Relaxed structures: Tl2VF6

One point defect at a time was put into Tl2VF6: V vacancy; Tl-on-V antisite; F interstitial. The perfect cell has 36 atoms. Its lattice was held, and the atoms relaxed.

Tl2VF6 (Fm-3m), spin-polarized, relaxed in r2SCAN:
{"group": "Fm-3m", "cell": {"a": 8.513}, "sites": [["F", "24e", 0, 0, 0.217], ["Tl", "8c", 0.25, 0.25, 0.25], ["V", "4a", 0, 0, 0]]}

Tl2VF6 (Fm-3m), spin-polarized, relaxed in r2SCAN+rVV10:
{"group": "Fm-3m", "cell": {"a": 8.391}, "sites": [["F", "24e", 0, 0, 0.22], ["Tl", "8c", 0.25, 0.25, 0.25], ["V", "4a", 0, 0, 0]]}

A neutral V vacancy in Tl2VF6 (Fm-3m), 36-atom cell, spin-polarized, relaxed in r2SCAN:
{"group": "Pm-3m", "cell": {"a": 8.513}, "sites": [["F", "6e", 0, 0, 0.2567], ["F", "6f", 0.2075, 0.5, 0.5], ["F", "12h", 0, 0.289, 0.5], ["Tl", "8g", 0.2082, 0.2082, 0.2082], ["V", "3c", 0, 0.5, 0.5]]}

A neutral V vacancy in Tl2VF6 (Fm-3m), 36-atom cell, spin-polarized, relaxed in PBEsol (doubtful):
{"group": "Pm-3m", "cell": {"a": 8.492}, "sites": [["F", "6e", 0, 0, 0.2578], ["F", "6f", 0.2081, 0.5, 0.5], ["F", "12h", 0, 0.2883, 0.5], ["Tl", "8g", 0.2074, 0.2074, 0.2074], ["V", "3c", 0, 0.5, 0.5]]}

A neutral V vacancy in Tl2VF6 (Fm-3m), 36-atom cell, spin-polarized, relaxed in r2SCAN+rVV10:
{"group": "Pm-3m", "cell": {"a": 8.391}, "sites": [["F", "6e", 0, 0, 0.2586], ["F", "6f", 0.2107, 0.5, 0.5], ["F", "12h", 0, 0.2858, 0.5], ["Tl", "8g", 0.2104, 0.2104, 0.2104], ["V", "3c", 0, 0.5, 0.5]]}

A neutral Tl-on-V antisite in Tl2VF6 (Fm-3m), 36-atom cell, spin-polarized, relaxed in r2SCAN:
{"group": "Pm-3m", "cell": {"a": 8.513}, "sites": [["F", "6e", 0, 0, 0.2536], ["F", "6f", 0.2114, 0.5, 0.5], ["F", "12h", 0, 0.2844, 0.5], ["Tl", "1a", 0, 0, 0], ["Tl", "8g", 0.2397, 0.2397, 0.2397], ["V", "3c", 0, 0.5, 0.5]]}

A neutral Tl-on-V antisite in Tl2VF6 (Fm-3m), 36-atom cell, spin-polarized, relaxed in PBEsol:
{"group": "Pm-3m", "cell": {"a": 8.492}, "sites": [["F", "6e", 0, 0, 0.2546], ["F", "6f", 0.2128, 0.5, 0.5], ["F", "12h", 0, 0.2844, 0.5], ["Tl", "1a", 0, 0, 0], ["Tl", "8g", 0.2395, 0.2395, 0.2395], ["V", "3c", 0, 0.5, 0.5]]}

A neutral Tl-on-V antisite in Tl2VF6 (Fm-3m), 36-atom cell, spin-polarized, relaxed in r2SCAN+rVV10:
{"group": "Pm-3m", "cell": {"a": 8.391}, "sites": [["F", "6e", 0, 0, 0.257], ["F", "6f", 0.2145, 0.5, 0.5], ["F", "12h", 0, 0.2814, 0.5], ["Tl", "1a", 0, 0, 0], ["Tl", "8g", 0.2406, 0.2406, 0.2406], ["V", "3c", 0, 0.5, 0.5]]}

A neutral F interstitial in Tl2VF6 (Fm-3m), 36-atom cell, spin-polarized, relaxed in r2SCAN:
{"group": "Pm-3m", "cell": {"a": 8.513}, "sites": [["F", "1b", 0.5, 0.5, 0.5], ["F", "6e", 0, 0, 0.2134], ["F", "6f", 0.2095, 0.5, 0.5], ["F", "12h", 0, 0.2811, 0.5], ["Tl", "8g", 0.2564, 0.2564, 0.2564], ["V", "1a", 0, 0, 0], ["V", "3c", 0, 0.5, 0.5]]}

A neutral F interstitial in Tl2VF6 (Fm-3m), 36-atom cell, spin-polarized, relaxed in PBEsol:
{"group": "Pm-3m", "cell": {"a": 8.492}, "sites": [["F", "1b", 0.5, 0.5, 0.5], ["F", "6e", 0, 0, 0.2156], ["F", "6f", 0.21, 0.5, 0.5], ["F", "12h", 0, 0.2819, 0.5], ["Tl", "8g", 0.2553, 0.2553, 0.2553], ["V", "1a", 0, 0, 0], ["V", "3c", 0, 0.5, 0.5]]}

A neutral F interstitial in Tl2VF6 (Fm-3m), 36-atom cell, spin-polarized, relaxed in r2SCAN+rVV10:
{"group": "Pm-3m", "cell": {"a": 8.391}, "sites": [["F", "1b", 0.5, 0.5, 0.5], ["F", "6e", 0, 0, 0.2168], ["F", "6f", 0.2119, 0.5, 0.5], ["F", "12h", 0, 0.278, 0.5], ["Tl", "8g", 0.2547, 0.2547, 0.2547], ["V", "1a", 0, 0, 0], ["V", "3c", 0, 0.5, 0.5]]}
